Relaxed structures: GeSi2C2Sn

Biaxial strain was applied to GeSi2C2Sn in the (0001) plane. Positive strain is tensile. Indices refer to the conventional cell of the ordered crystal (P3m1). The atoms and the rest of the lattice relaxed, so that the only stress is the imposed one.

GeSi2C2Sn (P3m1), +0.75% biaxial strain in the (0001) plane, relaxed in PBEsol (GPAW):
{"group": "P3m1", "cell": {"a": 3.518, "c": 17.554}, "sites": [["C", "1b", "1/3", "2/3", 0.6328], ["C", "1b", "1/3", "2/3", 0.968], ["C", "1c", "2/3", "1/3", 0.1063], ["C", "1c", "2/3", "1/3", 0.7994], ["Ge", "1b", "1/3", "2/3", 0.2713], ["Ge", "1c", "2/3", "1/3", 0.4651], ["Si", "1b", "1/3", "2/3", 0.1344], ["Si", "1b", "1/3", "2/3", 0.5254], ["Si", "1c", "2/3", "1/3", 0.3308], ["Si", "1c", "2/3", "1/3", 0.9979], ["Sn", "1b", "1/3", "2/3", 0.8425], ["Sn", "1c", "2/3", "1/3", 0.676]]}

GeSi2C2Sn (P3m1), +1.5% biaxial strain in the (0001) plane, relaxed in PBEsol (GPAW):
{"group": "P3m1", "cell": {"a": 3.545, "c": 17.507}, "sites": [["C", "1b", "1/3", "2/3", 0.6329], ["C", "1b", "1/3", "2/3", 0.9681], ["C", "1c", "2/3", "1/3", 0.1065], ["C", "1c", "2/3", "1/3", 0.7996], ["Ge", "1b", "1/3", "2/3", 0.2719], ["Ge", "1c", "2/3", "1/3", 0.4653], ["Si", "1b", "1/3", "2/3", 0.1346], ["Si", "1b", "1/3", "2/3", 0.525], ["Si", "1c", "2/3", "1/3", 0.3305], ["Si", "1c", "2/3", "1/3", 0.9979], ["Sn", "1b", "1/3", "2/3", 0.8421], ["Sn", "1c", "2/3", "1/3", 0.6756]]}

GeSi2C2Sn (P3m1), +2.25% biaxial strain in the (0001) plane, relaxed in PBEsol (GPAW):
{"group": "P3m1", "cell": {"a": 3.571, "c": 17.461}, "sites": [["C", "1b", "1/3", "2/3", 0.633], ["C", "1b", "1/3", "2/3", 0.9681], ["C", "1c", "2/3", "1/3", 0.1067], ["C", "1c", "2/3", "1/3", 0.7997], ["Ge", "1b", "1/3", "2/3", 0.2725], ["Ge", "1c", "2/3", "1/3", 0.4655], ["Si", "1b", "1/3", "2/3", 0.1348], ["Si", "1b", "1/3", "2/3", 0.5246], ["Si", "1c", "2/3", "1/3", 0.3302], ["Si", "1c", "2/3", "1/3", 0.9979], ["Sn", "1b", "1/3", "2/3", 0.8418], ["Sn", "1c", "2/3", "1/3", 0.6753]]}

GeSi2C2Sn (P3m1), +2.25% biaxial strain in the (0001) plane, other dimensions held, relaxed in PBEsol (GPAW):
{"group": "P3m1", "cell": {"a": 3.571, "c": 17.603}, "sites": [["C", "1b", "1/3", "2/3", 0.6328], ["C", "1b", "1/3", "2/3", 0.9678], ["C", "1c", "2/3", "1/3", 0.1063], ["C", "1c", "2/3", "1/3", 0.7994], ["Ge", "1b", "1/3", "2/3", 0.2725], ["Ge", "1c", "2/3", "1/3", 0.4656], ["Si", "1b", "1/3", "2/3", 0.135], ["Si", "1b", "1/3", "2/3", 0.5249], ["Si", "1c", "2/3", "1/3", 0.3305], ["Si", "1c", "2/3", "1/3", 0.9979], ["Sn", "1b", "1/3", "2/3", 0.8418], ["Sn", "1c", "2/3", "1/3", 0.6754]]}
